Relaxed structures: Pd3In

In Pd3In, one Pd atom in 24 (site 2 of 2) was replaced by Sb, Pb or Bi. All runs used one cell of 32 atoms, in which the atoms and the lattice relaxed.

Sb substituting for Pd (site 2 of 2) in Pd3In (I4/mmm), 1 in 24, relaxed in r2SCAN:
{"group": "I-4m2", "cell": {"a": 8.114, "c": 15.8}, "sites": [["In", "8i", 0, 0.2339, 0.6169], ["In", "8i", 0, 0.2468, 0.1267], ["Pd", "2a", 0, 0, 0], ["Pd", "2b", 0, 0, 0.5], ["Pd", "2c", 0, 0.5, 0.25], ["Pd", "4e", 0, 0, 0.2494], ["Pd", "4f", 0, 0.5, 0.0023], ["Pd", "8g", 0.2467, 0.2467, 0], ["Pd", "8h", 0.2452, 0.2548, 0.75], ["Pd", "8i", 0, 0.2546, 0.3746], ["Pd", "8i", 0, 0.2597, 0.8769], ["Sb", "2d", 0, 0.5, 0.75]]}

Sb substituting for Pd (site 2 of 2) in Pd3In (I4/mmm), 1 in 24, relaxed in PBEsol:
{"group": "I-4m2", "cell": {"a": 8.051, "c": 15.702}, "sites": [["In", "8i", 0, 0.2341, 0.6173], ["In", "8i", 0, 0.2468, 0.1265], ["Pd", "2a", 0, 0, 0], ["Pd", "2b", 0, 0, 0.5], ["Pd", "2c", 0, 0.5, 0.25], ["Pd", "4e", 0, 0, 0.2495], ["Pd", "4f", 0, 0.5, 0.0018], ["Pd", "8g", 0.2469, 0.2469, 0], ["Pd", "8h", 0.2455, 0.2545, 0.75], ["Pd", "8i", 0, 0.255, 0.3747], ["Pd", "8i", 0, 0.2593, 0.877], ["Sb", "2d", 0, 0.5, 0.75]]}

Pb substituting for Pd (site 2 of 2) in Pd3In (I4/mmm), 1 in 24, relaxed in r2SCAN:
{"group": "I-4m2", "cell": {"a": 8.169, "c": 15.656}, "sites": [["In", "8i", 0, 0.2336, 0.6172], ["In", "8i", 0, 0.2481, 0.1259], ["Pb", "2d", 0, 0.5, 0.75], ["Pd", "2a", 0, 0, 0], ["Pd", "2b", 0, 0, 0.5], ["Pd", "2c", 0, 0.5, 0.25], ["Pd", "4e", 0, 0, 0.2499], ["Pd", "4f", 0, 0.5, 0], ["Pd", "8g", 0.2471, 0.2471, 0], ["Pd", "8h", 0.2487, 0.2513, 0.75], ["Pd", "8i", 0, 0.2529, 0.8774], ["Pd", "8i", 0, 0.2552, 0.3751]]}

Pb substituting for Pd (site 2 of 2) in Pd3In (I4/mmm), 1 in 24, relaxed in PBEsol:
{"group": "I-4m2", "cell": {"a": 8.102, "c": 15.569}, "sites": [["In", "8i", 0, 0.2341, 0.6177], ["In", "8i", 0, 0.2481, 0.1258], ["Pb", "2d", 0, 0.5, 0.75], ["Pd", "2a", 0, 0, 0], ["Pd", "2b", 0, 0, 0.5], ["Pd", "2c", 0, 0.5, 0.25], ["Pd", "4e", 0, 0, 0.2498], ["Pd", "4f", 0, 0.5, 0.5002], ["Pd", "8g", 0.2473, 0.2473, 0], ["Pd", "8h", 0.2489, 0.2511, 0.75], ["Pd", "8i", 0, 0.2527, 0.8775], ["Pd", "8i", 0, 0.2553, 0.3752]]}

Bi substituting for Pd (site 2 of 2) in Pd3In (I4/mmm), 1 in 24, relaxed in r2SCAN:
{"group": "I-4m2", "cell": {"a": 8.161, "c": 15.749}, "sites": [["Bi", "2d", 0, 0.5, 0.75], ["In", "8i", 0, 0.232, 0.6166], ["In", "8i", 0, 0.2485, 0.1259], ["Pd", "2a", 0, 0, 0], ["Pd", "2b", 0, 0, 0.5], ["Pd", "2c", 0, 0.5, 0.25], ["Pd", "4e", 0, 0, 0.2505], ["Pd", "4f", 0, 0.5, 0.5007], ["Pd", "8g", 0.247, 0.247, 0], ["Pd", "8h", 0.2499, 0.2501, 0.75], ["Pd", "8i", 0, 0.251, 0.8779], ["Pd", "8i", 0, 0.2561, 0.3756]]}

Bi substituting for Pd (site 2 of 2) in Pd3In (I4/mmm), 1 in 24, relaxed in PBEsol:
{"group": "I-4m2", "cell": {"a": 8.098, "c": 15.648}, "sites": [["Bi", "2d", 0, 0.5, 0.75], ["In", "8i", 0, 0.2325, 0.617], ["In", "8i", 0, 0.2484, 0.1258], ["Pd", "2a", 0, 0, 0], ["Pd", "2b", 0, 0, 0.5], ["Pd", "2c", 0, 0.5, 0.25], ["Pd", "4e", 0, 0, 0.2504], ["Pd", "4f", 0, 0.5, 0.5008], ["Pd", "8g", 0.2471, 0.2471, 0], ["Pd", "8h", 0.2499, 0.2501, 0.25], ["Pd", "8i", 0, 0.2511, 0.878], ["Pd", "8i", 0, 0.2561, 0.3755]]}
